Cubic La2RuAlO6 from first principles

La2RuAlO6 was modelled from La2TiAlO6 (Fm-3m; itself made from LaAlO3 by substitution) by replacing Ti by Ru.

How was it computed?
The geometry is from PBEsol (VASP, 520 eV cutoff) under symmetry constraints. Single-point runs followed with LAK (VASP). Values from the machine-learned potential SevenNet-0 follow a separate relaxation.

Computing times, on virtual CPUs of a shared server
Method | k-points | One run
PBEsol (VASP) | 7×7×7 | 2.3 min on 2 CPUs
LAK (VASP) | 7×7×7 | 6.3 min on 2 CPUs
SevenNet-0 | n/a | under 1 s on 1 CPU
One run is the wall time to compute the 10-atom cell from scratch, at fixed geometry with those k-points, plus any analysis of its bands, orbitals and charges, which differs between methods.

A machine-learned potential finds that this structure, once disturbed, distorts and gains at least 51 meV per atom. The density of states is a broadened average over interpolated bands, and can be 20% or more from the value at the Fermi level itself. PBEsol often misses the gap of magnetic compounds like this one. The spins were started parallel, and another order may lie lower.

Where are the atoms?
data_La2RuAlO6
_symmetry_space_group_name_H-M 'Fm-3m'
_symmetry_Int_Tables_number 225
_cell_length_a 7.687
_cell_length_b 7.687
_cell_length_c 7.687
_cell_angle_alpha 90
_cell_angle_beta 90
_cell_angle_gamma 90
loop_
_atom_site_label
_atom_site_fract_x
_atom_site_fract_y
_atom_site_fract_z
O1 0 0 0.2416
Al1 0 0 0
Ru1 0 0 0.5
La1 0.25 0.25 0.25

What does the calculation predict?
Formation energy (eV/atom): PBEsol gives −2.777
Spin moment per atom (μB): PBEsol gives 0.06, LAK gives 0.10
Volume per atom (Å³): PBEsol gives 11.35, SevenNet-0 gives 11.90
Bulk modulus (GPa): SevenNet-0 gives 197
Density of states at E_F (states/eV per atom): PBEsol gives 0.40, LAK gives 0.31

It has no band gap in PBEsol, and the states at the Fermi level are mainly Ru d and O p.

What is known of its stability?
At 0 K, SevenNet-0 finds it unstable, with imaginary vibration at the zone centre (down to 205i cm⁻¹).